Monoclinic Cd3SnPb2As3Sb3 from first principles

Cd3SnPb2As3Sb3 was derived from CdSnAsSb (R3m) by replacing 66.7% of the Sn by Pb in an ordered pattern.

Structure relaxed by r2SCAN in a DFT program. Relaxed separately: the hybrid HSE06, PBEsol and the machine-learned potential PET-OMat-S.

Computing times, on virtual CPUs of a shared AMD EPYC server
Method | k-points | One run
r2SCAN | 4×5×5 | 2.9 min on 2 CPUs
PBEsol | 4×5×5 | 2.8 min on 1 CPU
r2SCAN+rVV10+SOC | 4×5×5 | 14 min on 8 CPUs
HSE06 | 4×5×5 | 3.9 min on 16 CPUs
PET-OMat-S | n/a | under 1 s on 1 CPU
One run is the wall time to compute the 12-atom cell from scratch, at fixed geometry with those k-points, plus any analysis of its bands, orbitals and charges, which differs between methods.

HSE06 tends to make a metal's bands too wide and its moments too large, so a GGA is often nearer to measurement. The density of states is a broadened average over interpolated bands, and can be 20% or more from the value at the Fermi level itself.

data_Cd3SnPb2As3Sb3
_symmetry_space_group_name_H-M 'Cm'
_symmetry_Int_Tables_number 8
_cell_length_a 7.811
_cell_length_b 13.555
_cell_length_c 7.829
_cell_angle_alpha 90
_cell_angle_beta 109.56
_cell_angle_gamma 90
loop_
_atom_site_label
_atom_site_fract_x
_atom_site_fract_y
_atom_site_fract_z
As1 0.149 0.1671 0.9471
As2 0.6441 0 0.9297
Cd1 0 0 0.9999
Cd2 0.0012 0.3346 0.0002
Pb1 0.0279 0.1669 0.5841
Sn1 0.5263 0 0.5792
Sb1 0.1407 0 0.4049
Sb2 0.1306 0.3371 0.4045

Property | r2SCAN | HSE06 | PBEsol | PET-OMat-S
Formation energy (eV/atom) | −0.063 | −0.052 | 0.059 | 0.014
Volume per atom (Å³) | 32.54 | 32.54 | 31.74 | 33.78
Bulk modulus (GPa) | 42 | n/a | 43 | 34
Density of states within 0.4 eV of E_F (states/eV per atom) | 0.14 | 0.08 | 0.17 | n/a
Shear modulus (GPa) | 16 | n/a | 14 | 12
Debye temperature from elasticity (K) | 170 | n/a | 158 | 147

It has no band gap in r2SCAN, and the states at the Fermi level are mainly As p and Sb p. It has none in HSE06 either.

At 0 K, PBEsol finds no imaginary vibration at the zone centre.